Relaxed structures: AuAg

The crystal structure of AuAg was changed from I41/amd to Fddd, CuPt type or CsCl type. The composition was held, and the atoms and the lattice relaxed within each structure's symmetry.

AuAg (I41/amd), started as I41/amd, relaxed in r2SCAN (VASP):
{"group": "I4_1/amd", "origin": 2, "cell": {"a": 4.139, "c": 8.129}, "sites": [["Ag", "4a", 0, 0.25, 0.875], ["Au", "4b", 0, 0.25, 0.375]]}

AuAg (I41/amd), started as I41/amd, relaxed in PBEsol (VASP):
{"group": "I4_1/amd", "origin": 2, "cell": {"a": 4.087, "c": 8.035}, "sites": [["Ag", "4a", 0, 0.25, 0.875], ["Au", "4b", 0, 0.25, 0.375]]}

AuAg (I41/amd), started as I41/amd, relaxed in WC (GPAW):
{"group": "I4_1/amd", "origin": 2, "cell": {"a": 4.106, "c": 8.091}, "sites": [["Ag", "4a", 0, 0.25, 0.875], ["Au", "4b", 0, 0.25, 0.375]]}

AuAg (I41/amd), started as I41/amd, relaxed in BEEF-vdW (VASP):
{"group": "I4_1/amd", "origin": 2, "cell": {"a": 4.222, "c": 8.33}, "sites": [["Ag", "4a", 0, 0.25, 0.875], ["Au", "4b", 0, 0.25, 0.375]]}

AuAg (I41/amd), started as I41/amd, relaxed in SCAN (VASP):
{"group": "I4_1/amd", "origin": 2, "cell": {"a": 4.114, "c": 8.041}, "sites": [["Ag", "4a", 0, 0.25, 0.875], ["Au", "4b", 0, 0.25, 0.375]]}

AuAg (I41/amd), started as I41/amd, relaxed in HSE06 (VASP):
{"group": "I4_1/amd", "origin": 2, "cell": {"a": 4.139, "c": 8.228}, "sites": [["Ag", "4a", 0, 0.25, 0.875], ["Au", "4b", 0, 0.25, 0.375]]}

AuAg (I41/amd), started as I41/amd, relaxed in HSE03 (VASP):
{"group": "I4_1/amd", "origin": 2, "cell": {"a": 4.141, "c": 8.239}, "sites": [["Ag", "4a", 0, 0.25, 0.875], ["Au", "4b", 0, 0.25, 0.375]]}

AuAg (R-3m), relaxed in r2SCAN (VASP):
{"group": "R-3m", "cell": {"a": 2.897, "c": 14.359}, "sites": [["Ag", "3a", 0, 0, 0], ["Au", "3b", 0, 0, 0.5]]}

AuAg (R-3m), relaxed in WC (GPAW):
{"group": "R-3m", "cell": {"a": 2.883, "c": 14.207}, "sites": [["Ag", "3a", 0, 0, 0], ["Au", "3b", 0, 0, 0.5]]}

AuAg (R-3m), relaxed in BEEF-vdW (VASP):
{"group": "R-3m", "cell": {"a": 2.957, "c": 14.689}, "sites": [["Ag", "3a", 0, 0, 0], ["Au", "3b", 0, 0, 0.5]]}

AuAg (R-3m), relaxed in HSE06 (VASP):
{"group": "R-3m", "cell": {"a": 2.93, "c": 14.212}, "sites": [["Ag", "3a", 0, 0, 0], ["Au", "3b", 0, 0, 0.5]]}

AuAg (Pm-3m), unstable to distortion according to a learned potential, relaxed in r2SCAN (VASP):
{"group": "Pm-3m", "cell": {"a": 3.278}, "sites": [["Ag", "1a", 0, 0, 0], ["Au", "1b", 0.5, 0.5, 0.5]]}

AuAg (Pm-3m), unstable to distortion according to a learned potential, relaxed in WC (GPAW):
{"group": "Pm-3m", "cell": {"a": 3.248}, "sites": [["Ag", "1a", 0, 0, 0], ["Au", "1b", 0.5, 0.5, 0.5]]}

AuAg (Pm-3m), unstable to distortion according to a learned potential, relaxed in BEEF-vdW (VASP):
{"group": "Pm-3m", "cell": {"a": 3.349}, "sites": [["Ag", "1a", 0, 0, 0], ["Au", "1b", 0.5, 0.5, 0.5]]}

AuAg (Pm-3m), unstable to distortion according to a learned potential, relaxed in SCAN (VASP):
{"group": "Pm-3m", "cell": {"a": 3.25}, "sites": [["Ag", "1a", 0, 0, 0], ["Au", "1b", 0.5, 0.5, 0.5]]}

AuAg (Pm-3m), unstable to distortion according to a learned potential, relaxed in HSE06 (VASP):
{"group": "Pm-3m", "cell": {"a": 3.287}, "sites": [["Ag", "1a", 0, 0, 0], ["Au", "1b", 0.5, 0.5, 0.5]]}

AuAg (Pm-3m), unstable to distortion according to a learned potential, relaxed in HSE03 (VASP):
{"group": "Pm-3m", "cell": {"a": 3.29}, "sites": [["Ag", "1a", 0, 0, 0], ["Au", "1b", 0.5, 0.5, 0.5]]}
